Relaxed structures: Th2Ag

The outermost plane of Ag on both faces of a (101) film of Th2Ag was replaced by Zn, Au or Hg. The film has 12 atoms in its cell. They relaxed, at the in-plane lattice that an earlier step gave it.

A (101) film of Th2Ag, about 9 Å thick, relaxed in PBEsol:
12
Lattice="6.0218 -0.0062 0 -1.3528 5.8679 0 0 0 20.669" pbc="T T F"
Th 1.032 2.526 6.739
Ag 4.033 1.64 6.825
Th 4.198 4.756 7.4
Th 1.075 5.429 8.72
Ag 2.671 2.697 9.234
Th -0.386 1.748 9.601
Th 4.342 4.681 11.068
Ag 1.286 3.732 11.435
Th 2.882 1 11.949
Th -0.241 1.673 13.269
Ag -0.077 4.789 13.844
Th 2.924 3.904 13.93

A (101) film of Th2Ag, about 9 Å thick, relaxed in r2SCAN:
12
Lattice="6.0218 -0.0062 0 -1.3528 5.8679 0 0 0 20.669" pbc="T T F"
Th 1.095 2.566 6.604
Ag 4.08 1.657 6.689
Th 4.206 4.773 7.319
Th 1.082 5.426 8.656
Ag 2.68 2.695 9.206
Th -0.376 1.745 9.568
Th 4.332 4.685 11.101
Ag 1.277 3.735 11.463
Th 2.875 1.003 12.013
Th -0.25 1.656 13.35
Ag -0.124 4.773 13.98
Th 2.861 3.863 14.065

A (101) film of Th2Ag, about 9 Å thick, with Zn for the outermost Ag, relaxed in PBEsol:
12
Lattice="6.0218 -0.0062 0 -1.3528 5.8679 0 0 0 20.1909" pbc="T T F"
Th 0.947 2.514 6.541
Zn 3.993 1.657 6.7
Th 4.179 4.765 7.167
Th 1.071 5.453 8.479
Ag 2.669 2.701 8.992
Th -0.389 1.746 9.376
Th 4.345 4.683 10.815
Ag 1.287 3.728 11.199
Th 2.886 0.976 11.712
Th -0.222 1.665 13.024
Zn -0.036 4.772 13.491
Th 3.009 3.915 13.65

A (101) film of Th2Ag, about 9 Å thick, with Zn for the outermost Ag, relaxed in r2SCAN:
12
Lattice="6.0218 -0.0062 0 -1.3528 5.8679 0 0 0 20.1909" pbc="T T F"
Th 0.987 2.544 6.412
Zn 4.014 1.667 6.6
Th 4.167 4.778 7.07
Th 1.067 5.455 8.418
Ag 2.671 2.708 8.963
Th -0.387 1.737 9.34
Th 4.343 4.693 10.851
Ag 1.285 3.721 11.228
Th 2.89 0.975 11.773
Th -0.211 1.651 13.121
Zn -0.058 4.762 13.591
Th 2.969 3.885 13.779

A (101) film of Th2Ag, about 9 Å thick, with Au for the outermost Ag, relaxed in PBEsol:
12
Lattice="6.0218 -0.0062 0 -1.3528 5.8679 0 0 0 20.1909" pbc="T T F"
Th 1.133 2.342 6.462
Au 4.14 1.658 6.648
Th 4.167 4.734 7.119
Th 1.067 5.389 8.468
Ag 2.667 2.683 8.999
Th -0.379 1.747 9.373
Th 4.335 4.683 10.818
Ag 1.29 3.746 11.192
Th 2.889 1.04 11.723
Th -0.211 1.695 13.072
Au -0.183 4.772 13.543
Th 2.823 4.088 13.728

A (101) film of Th2Ag, about 9 Å thick, with Au for the outermost Ag, relaxed in r2SCAN:
12
Lattice="6.0218 -0.0062 0 -1.3528 5.8679 0 0 0 20.1909" pbc="T T F"
Th 1.2 2.363 6.328
Au 4.195 1.686 6.525
Th 4.184 4.755 7.039
Th 1.079 5.383 8.415
Ag 2.674 2.679 8.964
Th -0.368 1.745 9.344
Th 4.325 4.684 10.847
Ag 1.283 3.75 11.227
Th 2.877 1.046 11.776
Th -0.228 1.675 13.152
Au -0.239 4.743 13.666
Th 2.756 4.067 13.862

A (101) film of Th2Ag, about 9 Å thick, with Hg for the outermost Ag, relaxed in PBEsol:
12
Lattice="6.0218 -0.0062 0 -1.3528 5.8679 0 0 0 20.1909" pbc="T T F"
Hg 4.034 1.562 6.385
Th 1.034 2.513 6.493
Th 4.251 4.72 7.182
Th 1.108 5.438 8.489
Ag 2.679 2.694 8.994
Th -0.375 1.751 9.365
Th 4.331 4.678 10.826
Ag 1.277 3.735 11.197
Th 2.848 0.992 11.702
Th -0.294 1.709 13.008
Th 2.923 3.916 13.698
Hg -0.078 4.868 13.806

A (101) film of Th2Ag, about 9 Å thick, with Hg for the outermost Ag, relaxed in r2SCAN:
12
Lattice="6.0218 -0.0062 0 -1.3528 5.8679 0 0 0 20.1909" pbc="T T F"
Hg 4.073 1.577 6.244
Th 1.083 2.552 6.353
Th 4.252 4.738 7.096
Th 1.111 5.442 8.424
Ag 2.685 2.698 8.964
Th -0.367 1.743 9.335
Th 4.323 4.686 10.856
Ag 1.271 3.731 11.227
Th 2.845 0.988 11.766
Th -0.296 1.691 13.095
Th 2.874 3.877 13.838
Hg -0.116 4.853 13.947
